Crystal record: LaTaAs2 (R-3m)

This crystal was built from LaHfAs2 (R-3m) by replacing Hf by Ta.

The geometry is from r2SCAN (our DFT code, 500 eV cutoff) under symmetry constraints. Values from the hybrid HSE06 (our DFT code) follow a separate relaxation.

Computing times, on virtual CPUs of a shared AMD EPYC server
Method | k-points | One run
r2SCAN (our DFT code) | 11×11×11 | 59 s on 1 CPU
rMS-RPBEl (VASP) | 11×11×11 | not given
HSE06 (our DFT code) | 9×9×9 | 50 s on 6 CPUs
One run is the wall time to compute the 4-atom cell from scratch, at fixed geometry with those k-points, plus any analysis of its bands, orbitals and charges, which differs between methods.

A machine-learned potential finds that this structure, once disturbed, distorts and gains at least 16 meV per atom. The plasma energy is the unscreened one, from the bands' slopes on the Fermi surface, which was sampled on a fine grid of its own, and not on the k-mesh. It is not the plasmon's energy, which is shifted by transitions between bands. Among metals that have been measured, Drude fits to optical data mostly come within 10% of such values for simple and noble metals. They are up to about 40% lower for transition metals and their compounds, and lower still for strongly correlated ones. The mean over directions is a root mean square. Spin-orbit coupling can matter with Ta: in tests on metals with 5d elements, it lowered the plasma energy by 5% typically and 17% at most. The product ρλ of resistivity and mean free path follows from the Fermi surface alone, which was sampled on a fine grid of its own, and not on the k-mesh. It assumes one mean free path λ for all electrons, and gives neither ρ nor λ by itself. The smaller it is, the less resistivity a thin film's or wire's surfaces add. As a guide to real films it is rough: among metals that have been measured, fits to resistivity against thickness match it for some, and are larger for most, at times tenfold. The mean over directions is a harmonic one, and can be far from the value in any one direction: here the values in the basal plane and along c differ by a factor of up to 1.5. Spin-orbit coupling can matter with Ta: in tests on W and Pt, it raised ρλ by 10 to 25%. HSE06 tends to make a metal's bands too wide and its moments too large, so a GGA is often nearer to measurement.

The crystal is trigonal (R-3m). Its primitive cell in POSCAR format:
LaTaAs2
1.0
-3.9696 0 0
1.9848 -3.4378 0
1.9848 1.1459 6.601
As La Ta
2 1 1
Direct
0.4721 0.236 0.7081
0.5279 0.764 0.2919
0 0 0
0 0.5 0.5

Property | Method and value
Formation energy (eV/atom) | r2SCAN gives −1.008, HSE06 gives −1.003
Volume per atom (Å³) | r2SCAN gives 22.52, HSE06 gives 22.25
Drude plasma energy (mean over directions), in eV | r2SCAN gives 3.07
Resistivity times mean free path, ρλ (mean over directions), in 10⁻¹⁶ Ω m² | r2SCAN gives 23.9

It has no band gap in r2SCAN, and the states at the Fermi level are mainly Ta d. It has none in HSE06 either.

At 0 K, PBEsol in our DFT code finds no imaginary vibration at the zone centre, though the machine-learned potential MACE-MPA-0 finds it unstable, with imaginary vibration in a supercell of 16 atoms (down to 67i cm⁻¹).